HfMnO4 (P21/c)

This crystal was built from TiMnO4 (P21/c) by replacing Ti by Hf.

Structure relaxed by r2SCAN in the program VASP. Also run on that structure: the hybrid HSE06 (VASP). Relaxed separately: PBEsol (VASP) and the machine-learned potential MACE-MPA-0.

Computing times, on virtual CPUs of a shared Intel Xeon server
Method | k-points | One run
r2SCAN (VASP) | 5×6×5 | not given
r2SCAN (GPAW) | 5×6×5 | 9.5 min on 8 CPUs
PBEsol (VASP) | 5×6×5 | not given
r2SCAN+rVV10 (VASP) | 5×6×5 | not given
LMBJ (VASP) | 5×6×5 | not given
r2SCANh (VASP) | 3×3×3 | not given
HSE06 (VASP) | 3×3×3 | not given
MACE-MPA-0 | n/a | under 1 s on 1 CPU
PBEsol+DMFT (w2dynamics) | 8×8×8 | not given
One run is the wall time to compute the 12-atom cell from scratch, at fixed geometry with those k-points, plus any analysis of its bands, orbitals and charges, which differs between methods. DMFT's k-points and times are for primitive cells, which can have fewer atoms, and one run covers its bands and all the iterations of its loop.

The formation energy's elemental references include antiferromagnetic fcc Mn. Bulk HfMnO4 was computed with one antiparallel order, which can lower its symmetry. At its relaxed geometry under PBEsol, the parallel order ends about 20 meV per magnetic atom higher, and no other order was tried.

Band gap (eV): r2SCAN gives 1.32, HSE06 gives 2.36, PBEsol gives 0.77
Formation energy (eV/atom): r2SCAN gives −2.900, PBEsol gives −2.636
Volume per atom (Å³): r2SCAN gives 10.77, PBEsol gives 10.67, MACE-MPA-0 gives 11.29
Bulk modulus (GPa): MACE-MPA-0 gives 167
Harmonic-mean hole mass (m_e): r2SCAN gives 2.24, PBEsol gives 2.31

In r2SCAN the gap is direct; the valence edge is mainly O p; the conduction edge is mainly Mn d. In GPAW, r2SCAN gives a band gap of 1.48 eV. Dynamical mean-field theory (PBEsol+DMFT in w2dynamics; U = 6.8 eV and J = 0.76 eV on Mn d; a static U of 8 eV on O p) describes the paramagnet at 600 K. Such results depend on U and J, and a gap is typically 0.6 eV off. The paramagnet is an insulator, whose states are 66% Mn d just below the gap and 66% just above. It has a gap of about 1.5 eV and unscreened d moments of up to 3.0 μB.

At 0 K, MACE-MPA-0 finds no imaginary vibration in a supercell of 24 atoms.

The crystal is monoclinic (P21/c). Its primitive cell in POSCAR format:
HfMnO4
1.0
-5.4826 0 0.0857
0 -4.6418 0
2.1665 0 5.0424
O Hf Mn
8 2 2
Direct
0.1363 0.209 0.3307
0.8637 0.791 0.6693
0.8637 0.709 0.1693
0.1363 0.291 0.8307
0.3336 0.6705 0.6293
0.6664 0.3295 0.3707
0.6664 0.1705 0.8707
0.3336 0.8295 0.1293
0.5 0 0.5
0.5 0.5 0
0 0 0
0 0.5 0.5

Hf has 6 O at 2.04 to 2.09 Å; Mn has 6 O at 1.87 to 1.94 Å.